CuHg3S4 (Pmm2)

The starting structure is that of HgS (F-43m), with 1/4 of the Hg replaced by Cu in one ordered arrangement.

Method
Structure relaxed by PBEsol in the program VASP. Relaxed separately: the machine-learned potential PET-MAD-S 1.6.

Computing times, on virtual CPUs of a shared server
Method | k-points | One run
PBEsol (VASP) | 10×5×7 | 3.6 min on 2 CPUs
r2SCAN (VASP) | 10×5×7 | 4.9 min on 8 CPUs
PET-MAD-S 1.6 | n/a | under 1 s on 1 CPU
One run is the wall time to compute the 8-atom cell from scratch, at fixed geometry with those k-points, plus any analysis of its bands, orbitals and charges, which differs between methods.

The density of states is a broadened average over interpolated bands, and can be 20% or more from the value at the Fermi level itself. The formation energy's elemental references include the S8 molecule.

Structure
The crystal is orthorhombic (Pmm2). Its primitive cell in POSCAR format:
CuHg3S4
1.0
3.9775 0 0
0 8.0759 0
0 0 5.693
S Cu Hg
4 1 3
Direct
0 0.5 0.2354
0 0 0.2978
0.5 0.2251 0.7263
0.5 0.7749 0.7263
0.5 0 0.4907
0 0.7667 0.003
0 0.2333 0.003
0.5 0.5 0.5175

Properties
Property | PBEsol | PET-MAD-S 1.6
Formation energy (eV/atom) | −0.155 | −0.208
Bulk modulus (GPa) | n/a | 59
Density of states within 0.4 eV of E_F (states/eV per atom) | 0.37 | n/a

Stability
At 0 K, PET-MAD-S 1.6 finds no imaginary vibration in a supercell of 32 atoms.